Relaxed structures: Mg2Pt9Ni

In Mg2Pt9Ni, every Ni atom was replaced by Ru or Ir. Each began in the structure of Mg2Pt9Ni, and the atoms and the lattice relaxed within its symmetry.

Mg2Pt9Ni (P4/mmm), relaxed in PBEsol (our DFT code):
{"group": "P4/mmm", "cell": {"a": 3.876, "c": 11.665}, "sites": [["Mg", "2g", 0, 0, 0.3313], ["Ni", "1a", 0, 0, 0], ["Pt", "1c", 0.5, 0.5, 0], ["Pt", "2e", 0, 0.5, 0.5], ["Pt", "2h", 0.5, 0.5, 0.331], ["Pt", "4i", 0, 0.5, 0.1615]]}

Mg2Pt9Ni (P4/mmm), relaxed in optB86b-vdW (VASP):
{"group": "P4/mmm", "cell": {"a": 3.904, "c": 11.747}, "sites": [["Mg", "2g", 0, 0, 0.3312], ["Ni", "1a", 0, 0, 0], ["Pt", "1c", 0.5, 0.5, 0], ["Pt", "2e", 0, 0.5, 0.5], ["Pt", "2h", 0.5, 0.5, 0.331], ["Pt", "4i", 0, 0.5, 0.1618]]}

Mg2Pt9Ni (P4/mmm), relaxed in TM (VASP):
{"group": "P4/mmm", "cell": {"a": 3.875, "c": 11.664}, "sites": [["Mg", "2g", 0, 0, 0.3313], ["Ni", "1a", 0, 0, 0], ["Pt", "1c", 0.5, 0.5, 0], ["Pt", "2e", 0, 0.5, 0.5], ["Pt", "2h", 0.5, 0.5, 0.331], ["Pt", "4i", 0, 0.5, 0.1617]]}

Mg2Pt9Ni (P4/mmm), relaxed in r2SCAN+rVV10 (our DFT code):
{"group": "P4/mmm", "cell": {"a": 3.88, "c": 11.682}, "sites": [["Mg", "2g", 0, 0, 0.3312], ["Ni", "1a", 0, 0, 0], ["Pt", "1c", 0.5, 0.5, 0], ["Pt", "2e", 0, 0.5, 0.5], ["Pt", "2h", 0.5, 0.5, 0.3312], ["Pt", "4i", 0, 0.5, 0.1618]]}

Mg2Pt9Ni (P4/mmm), relaxed in HISS (our DFT code):
{"group": "P4/mmm", "cell": {"a": 3.87, "c": 11.66}, "sites": [["Mg", "2g", 0, 0, 0.3307], ["Ni", "1a", 0, 0, 0], ["Pt", "1c", 0.5, 0.5, 0], ["Pt", "2e", 0, 0.5, 0.5], ["Pt", "2h", 0.5, 0.5, 0.3312], ["Pt", "4i", 0, 0.5, 0.1622]]}

Mg2Pt9Ni (P4/mmm), relaxed in HSE06 (our DFT code):
{"group": "P4/mmm", "cell": {"a": 3.882, "c": 11.697}, "sites": [["Mg", "2g", 0, 0, 0.331], ["Ni", "1a", 0, 0, 0], ["Pt", "1c", 0.5, 0.5, 0], ["Pt", "2e", 0, 0.5, 0.5], ["Pt", "2h", 0.5, 0.5, 0.3312], ["Pt", "4i", 0, 0.5, 0.162]]}

Mg2Pt9Ru (P4/mmm), relaxed in PBEsol (our DFT code):
{"group": "P4/mmm", "cell": {"a": 3.895, "c": 11.741}, "sites": [["Mg", "2g", 0, 0, 0.3357], ["Pt", "1c", 0.5, 0.5, 0], ["Pt", "2e", 0, 0.5, 0.5], ["Pt", "2h", 0.5, 0.5, 0.3327], ["Pt", "4i", 0, 0.5, 0.1631], ["Ru", "1a", 0, 0, 0]]}

Mg2Pt9Ru (P4/mmm), relaxed in r2SCAN+rVV10 (our DFT code):
{"group": "P4/mmm", "cell": {"a": 3.9, "c": 11.754}, "sites": [["Mg", "2g", 0, 0, 0.3358], ["Pt", "1c", 0.5, 0.5, 0], ["Pt", "2e", 0, 0.5, 0.5], ["Pt", "2h", 0.5, 0.5, 0.3329], ["Pt", "4i", 0, 0.5, 0.1636], ["Ru", "1a", 0, 0, 0]]}

Mg2Pt9Ru (P4/mmm), relaxed in HISS (our DFT code):
{"group": "P4/mmm", "cell": {"a": 3.891, "c": 11.723}, "sites": [["Mg", "2g", 0, 0, 0.3357], ["Pt", "1c", 0.5, 0.5, 0], ["Pt", "2e", 0, 0.5, 0.5], ["Pt", "2h", 0.5, 0.5, 0.3329], ["Pt", "4i", 0, 0.5, 0.1636], ["Ru", "1a", 0, 0, 0]]}

Mg2Pt9Ru (P4/mmm), relaxed in HSE06 (our DFT code):
{"group": "P4/mmm", "cell": {"a": 3.905, "c": 11.743}, "sites": [["Mg", "2g", 0, 0, 0.3357], ["Pt", "1c", 0.5, 0.5, 0], ["Pt", "2e", 0, 0.5, 0.5], ["Pt", "2h", 0.5, 0.5, 0.3326], ["Pt", "4i", 0, 0.5, 0.1632], ["Ru", "1a", 0, 0, 0]]}

Mg2Pt9Ir (P4/mmm), spin-polarized, relaxed in PBEsol (our DFT code):
{"group": "P4/mmm", "cell": {"a": 3.9, "c": 11.762}, "sites": [["Ir", "1a", 0, 0, 0], ["Mg", "2g", 0, 0, 0.3358], ["Pt", "1c", 0.5, 0.5, 0], ["Pt", "2e", 0, 0.5, 0.5], ["Pt", "2h", 0.5, 0.5, 0.3334], ["Pt", "4i", 0, 0.5, 0.1653]]}

Mg2Pt9Ir (P4/mmm), spin-polarized, relaxed in optB86b-vdW (VASP):
{"group": "P4/mmm", "cell": {"a": 3.928, "c": 11.85}, "sites": [["Ir", "1a", 0, 0, 0], ["Mg", "2g", 0, 0, 0.3357], ["Pt", "1c", 0.5, 0.5, 0], ["Pt", "2e", 0, 0.5, 0.5], ["Pt", "2h", 0.5, 0.5, 0.3337], ["Pt", "4i", 0, 0.5, 0.1659]]}

Mg2Pt9Ir (P4/mmm), spin-polarized, relaxed in TM (VASP) (doubtful):
{"group": "P4/mmm", "cell": {"a": 3.901, "c": 11.754}, "sites": [["Ir", "1a", 0, 0, 0], ["Mg", "2g", 0, 0, 0.3357], ["Pt", "1c", 0.5, 0.5, 0], ["Pt", "2e", 0, 0.5, 0.5], ["Pt", "2h", 0.5, 0.5, 0.3335], ["Pt", "4i", 0, 0.5, 0.1655]]}

Mg2Pt9Ir (P4/mmm), spin-polarized, relaxed in r2SCAN+rVV10 (our DFT code):
{"group": "P4/mmm", "cell": {"a": 3.903, "c": 11.794}, "sites": [["Ir", "1a", 0, 0, 0], ["Mg", "2g", 0, 0, 0.3358], ["Pt", "1c", 0.5, 0.5, 0], ["Pt", "2e", 0, 0.5, 0.5], ["Pt", "2h", 0.5, 0.5, 0.334], ["Pt", "4i", 0, 0.5, 0.1662]]}

Mg2Pt9Ir (P4/mmm), spin-polarized, relaxed in HISS (our DFT code) (doubtful):
{"group": "P4/mmm", "cell": {"a": 3.9, "c": 11.832}, "sites": [["Ir", "1a", 0, 0, 0], ["Mg", "2g", 0, 0, 0.3357], ["Pt", "1c", 0.5, 0.5, 0], ["Pt", "2e", 0, 0.5, 0.5], ["Pt", "2h", 0.5, 0.5, 0.3328], ["Pt", "4i", 0, 0.5, 0.1651]]}

Mg2Pt9Ir (P4/mmm), spin-polarized, relaxed in HSE06 (our DFT code) (doubtful):
{"group": "P4/mmm", "cell": {"a": 3.908, "c": 11.834}, "sites": [["Ir", "1a", 0, 0, 0], ["Mg", "2g", 0, 0, 0.3358], ["Pt", "1c", 0.5, 0.5, 0], ["Pt", "2e", 0, 0.5, 0.5], ["Pt", "2h", 0.5, 0.5, 0.3332], ["Pt", "4i", 0, 0.5, 0.1652]]}
